Tetragonal V2CuPd5 from first principles

This crystal was modelled from VAu3 (P4/mmm) by replacing Au by Cu, then replacing 83.3% of the Cu by Pd in an ordered pattern.

Method
The DFT code relaxed the cell in r2SCAN, with the DFT code's soft PAW datasets, plane waves to 500 eV, Gaussian smearing of 0.1 eV. A copy was also relaxed with PBEsol and the machine-learned potential SevenNet-0.

Computing times, on virtual CPUs of a shared Intel Xeon server
Method | k-points | One run
r2SCAN | 11×11×11 | 3.1 min on 1 CPU
PBEsol | 11×11×11 | 2.6 min on 1 CPU
r2SCAN+SOC | 11×11×11 | 3.9 min on 2 CPUs
SevenNet-0 | n/a | under 1 s on 1 CPU
One run is the wall time to compute the 8-atom cell from scratch, at fixed geometry with those k-points, plus any analysis of its bands, orbitals and charges, which differs between methods.

The density of states is a broadened average over interpolated bands, and can be 20% or more from the value at the Fermi level itself.

Structure
The crystal is tetragonal (I4/mmm). Its primitive cell in POSCAR format:
V2CuPd5
1.0
-2.7032 2.7032 0
-2.7032 -2.7032 0
2.7032 0 7.6866
V Pd Cu
2 5 1
Direct
0.997 0.997 0.994
0.503 0.503 0.006
0.25 0.25 0.5
0.1192 0.6192 0.2385
0.6192 0.1192 0.2385
0.3808 0.8808 0.7615
0.8808 0.3808 0.7615
0.75 0.75 0.5

Stability
At 0 K, r2SCAN finds no imaginary vibration at the zone centre, though SevenNet-0 finds it unstable, with imaginary vibration in a supercell of 32 atoms (down to 70i cm⁻¹). Its r2SCAN energy of mixing from VCu3 and VPd3 in the P4/mmm structure is −36 meV/atom.

Properties
Property | Method and value
Formation energy (eV/atom) | r2SCAN gives −0.201, PBEsol gives −0.212, SevenNet-0 gives −0.199
Volume per atom (Å³) | r2SCAN gives 14.04, PBEsol gives 13.75, SevenNet-0 gives 14.52
Bulk modulus (GPa) | PBEsol gives 202, SevenNet-0 gives 162
Density of states within 0.4 eV of E_F (states/eV per atom) | r2SCAN gives 0.84, PBEsol gives 0.89
Shear modulus (GPa) | PBEsol gives 75, SevenNet-0 gives 46

It has no band gap in r2SCAN, and the states at the Fermi level are mainly V d and Pd d.